Relaxed structures: MoTe2

Sheets with different numbers of (001) layers were taken from layered MoTe2, stacked as in the bulk. Each sheet stands free in vacuum, and its atoms and in-plane lattice relaxed.

MoTe2 (P21/m), relaxed in PBE+D3(BJ):
{"group": "P2_1/m", "cell": {"a": 6.334, "b": 3.469, "c": 13.3, "beta": 94.16}, "sites": [["Mo", "2e", 0.1821, 0.25, 0.0082], ["Mo", "2e", 0.3197, 0.75, 0.5064], ["Te", "2e", 0.0535, 0.25, 0.3929], ["Te", "2e", 0.0964, 0.75, 0.1556], ["Te", "2e", 0.4113, 0.75, 0.8934], ["Te", "2e", 0.4435, 0.25, 0.6548]]}

A sheet of MoTe2 (P21/m), 1 layer, relaxed in PBE+D3(BJ):
6
Lattice="3.3839 0 0 0 6.3365 0 0 0 17.1272" pbc="T T F"
Te 2.538 0.487 6.491
Te 0.846 3.597 7.065
Mo 0.846 1.156 8.478
Mo 2.538 5.18 8.65
Te 2.538 2.739 10.063
Te 0.846 5.849 10.636

A sheet of MoTe2 (P21/m), 2 layers, relaxed in PBE+D3(BJ):
12
Lattice="3.4419 0 0 0 6.3051 0 0 0 23.7503" pbc="T T F"
Te 2.581 0.495 6.447
Te 0.86 3.613 7.034
Mo 0.86 1.152 8.415
Mo 2.581 5.175 8.62
Te 2.581 2.715 9.953
Te 0.86 5.848 10.588
Te 0.86 3.121 13.176
Te 2.581 0.027 13.803
Mo 2.581 2.476 15.149
Mo 0.86 4.762 15.337
Te 0.86 0.909 16.727
Te 2.581 4.111 17.311

A sheet of MoTe2 (P21/m), 3 layers, relaxed in PBE+D3(BJ):
18
Lattice="3.4531 0 0 0 6.3186 0 0 0 30.3927" pbc="T T F"
Te 2.59 0.493 6.466
Te 0.863 3.621 7.055
Mo 0.863 1.154 8.431
Mo 2.59 5.184 8.636
Te 2.59 2.72 9.956
Te 0.863 5.861 10.599
Te 0.863 3.138 13.135
Te 2.59 0.04 13.77
Mo 2.59 2.496 15.109
Mo 0.863 4.784 15.284
Te 0.863 0.922 16.623
Te 2.59 4.142 17.258
Te 2.59 1.419 19.794
Te 0.863 4.56 20.437
Mo 0.863 2.096 21.757
Mo 2.59 6.126 21.962
Te 2.59 3.659 23.338
Te 0.863 0.468 23.927
